Cu5Zn2 (R-3m)

The starting structure is that of Cu (Fm-3m), with 2/7 of the Cu replaced by Zn in one ordered arrangement.

Method
The DFT code relaxed the cell in PBE, with the DFT code's soft PAW datasets, plane waves to 420 eV, Gaussian smearing of 0.1 eV. A copy was also relaxed with the machine-learned potential PET-OMat-S.

Computing times, on virtual CPUs of a shared Intel Xeon (Granite Rapids) server
Method | k-points | One run
PBE | 16×16×16 | 1.8 min on 8 CPUs
r2SCAN | 16×16×16 | 2.7 min on 2 CPUs
PET-OMat-S | n/a | under 1 s on 1 CPU
One run is the wall time to compute the 7-atom cell from scratch, at fixed geometry with those k-points, plus any analysis of its bands, orbitals and charges, which differs between methods.

The density of states is a broadened average over interpolated bands, and can be 20% or more from the value at the Fermi level itself.

Structure
data_Cu5Zn2
_symmetry_space_group_name_H-M 'R-3m'
_symmetry_Int_Tables_number 166
_cell_length_a 2.623
_cell_length_b 2.623
_cell_length_c 44.39
_cell_angle_alpha 90
_cell_angle_beta 90
_cell_angle_gamma 120
loop_
_atom_site_label
_atom_site_fract_x
_atom_site_fract_y
_atom_site_fract_z
Cu1 0 0 0.0698
Cu2 0 0 0.3566
Cu3 0 0 0.5
Zn1 0 0 0.2152

Properties
Formation energy (eV/atom): PBE gives −0.025, PET-OMat-S gives −0.029
Volume per atom (Å³): PBE gives 12.59, PET-OMat-S gives 12.48
Bulk modulus (GPa): PET-OMat-S gives 123
Density of states at E_F (states/eV per atom): PBE gives 0.29

It has no band gap in PBE.

Stability
At 0 K, PET-OMat-S finds no imaginary vibration at the zone centre.